Monoclinic Cs2Rb2Mn2O5 from first principles

The starting structure is that of Rb4Fe2O5 (C2/c), with Fe replaced by Mn, and the Rb on one of its sites replaced by Cs.

Method
VASP relaxed the atoms and the lattice in PBE+U, with PBE PAW potentials (O, Mn_pv, Rb_sv, Cs_sv), a 520 eV cutoff, Gaussian smearing of 0.05 eV, U = 3.9 eV on Mn d and 4×4×3 k-points along the computed cell's own vectors. r2SCAN was run once at that geometry, with no U, from the same starting spins. The spins are collinear and spin–orbit coupling is left out, so no moment has an orbital part. An atom's moment is the part within a sphere round it, so the atoms' moments needn't add up to the cell's. In a test, such moments on V to Ni lay typically 0.2 to 0.4 μB from measured ordered moments. In a test, a search of spin orders like the one below ended with antiparallel spins for three in four known antiferromagnets, and with parallel ones for seven in eight ferromagnets.

Computing times, on virtual CPUs of a shared Intel Xeon server
Method | k-points | Work | Runs | Total CPU time
PBE+U (VASP) | 4×4×3 | 1 cell of 22 atoms, relaxed | 8 | 12 h
r2SCAN (VASP) | 4×4×3 | 1 cell of 22 atoms, fixed geometry | 1 | 2.8 h
A total includes any relaxation, mostly from another method's geometry, and further runs for band edges, spin states, other properties or references, whose cells and meshes can differ.

A machine-learned potential finds that the relaxed structure, once disturbed, distorts and gains about 29 meV per atom or more. The PBE+U formation energy is against the pure elements, each relaxed by the same method but with no U on Mn. It includes the fitted corrections of Wang et al. (2021) that the Materials Project uses: −0.687 eV for each O and −1.668 eV for each Mn. In a test on known compounds, such values lay typically 0.05 eV per atom from measured enthalpies, and over 0.18 in one case of ten. It doesn't show whether the crystal is stable against other compounds.

Structure
The crystal is monoclinic (C2/c). Its 22-atom cell in extended XYZ format, in Å:
22
Lattice="3.684 -8.9439 -0.0774 3.684 8.9439 -0.0774 -1.9624 0 7.5745" pbc="T T T"
O 1.94 -1.379 0.305
O 4.345 -6.387 0.983
O 0.959 1.379 4.092
O 1.061 6.387 6.437
O 3.363 6.387 4.77
O 1.842 -4.472 -0.039
O 4.447 -1.379 3.328
O 2.042 -6.387 2.649
O 3.466 1.379 7.115
O 0.861 4.472 3.749
Mn 3.981 -6.19 2.984
Mn 3 6.19 6.772
Mn 1.425 6.19 4.435
Mn 2.406 -6.19 0.648
Rb 2.212 -0.596 5.603
Rb 3.193 0.596 1.816
Rb 2.212 -8.679 5.603
Rb 3.193 8.679 1.816
Cs 4.63 -3.165 0.775
Cs 1.757 -3.165 2.857
Cs 3.649 3.165 4.562
Cs 0.776 3.165 6.644

Spin moments in μB, in the same order of atoms:
PBE+U: −0.08 −0.01 −0.08 −0.01 −0.01 −0.06 −0.08 −0.01 −0.08 −0.06 3.91 3.91 3.91 3.91 0.00 0.00 0.00 0.00 0.00 0.00 0.00 0.00
r2SCAN: 0.01 0.07 0.01 0.07 0.07 0.01 0.01 0.07 0.01 0.01 3.67 3.67 3.67 3.67 0.00 0.00 0.00 0.00 0.00 0.00 0.00 0.00

Results
Property | Method and value
Net spin moment of the 22-atom cell | PBE+U gives 16.00 μB, r2SCAN gives 16.00 μB
Formation energy | PBE+U gives −1.672 eV/atom
Volume | PBE+U gives 22.57 Å³ per atom

In PBE+U the state given has parallel spins, and a gap at the computed k-points. Its spins started with sizes of 5 μB on Mn. The crystal was first relaxed from a start with parallel spins, and two other patterns of signs were then tried at that geometry. The first state is the one given. The nearest other had antiparallel spins that cancel, and lay 25 meV per atom of Mn above it. An order that wasn't tried may lie lower. The relaxation kept the symmetry of the atoms and their starting spins. Any distortions of under 0.02 Å were then averaged out.